Relaxed structures: Bi2TiAlO6

Hydrostatic pressure was applied to Bi2TiAlO6. The atoms and the lattice relaxed at each pressure.

Bi2TiAlO6 (I4/m), at 3 GPa, relaxed in LDA (VASP):
{"group": "I4/m", "cell": {"a": 5.301, "c": 7.79}, "sites": [["Al", "2b", 0, 0, 0.5], ["Bi", "4d", 0, 0.5, 0.25], ["O", "4e", 0, 0, 0.2545], ["O", "8h", 0.1928, 0.7021, 0.5], ["Ti", "2a", 0, 0, 0]]}

Bi2TiAlO6 (I4/m), at 6 GPa, relaxed in LDA (VASP):
{"group": "I4/m", "cell": {"a": 5.276, "c": 7.76}, "sites": [["Al", "2b", 0, 0, 0.5], ["Bi", "4d", 0, 0.5, 0.25], ["O", "4e", 0, 0, 0.2546], ["O", "8h", 0.1927, 0.7023, 0.5], ["Ti", "2a", 0, 0, 0]]}

Bi2TiAlO6 (I4/m), at 12 GPa, relaxed in LDA (VASP):
{"group": "I4/m", "cell": {"a": 5.232, "c": 7.705}, "sites": [["Al", "2b", 0, 0, 0.5], ["Bi", "4d", 0, 0.5, 0.25], ["O", "4e", 0, 0, 0.2548], ["O", "8h", 0.1925, 0.7027, 0.5], ["Ti", "2a", 0, 0, 0]]}
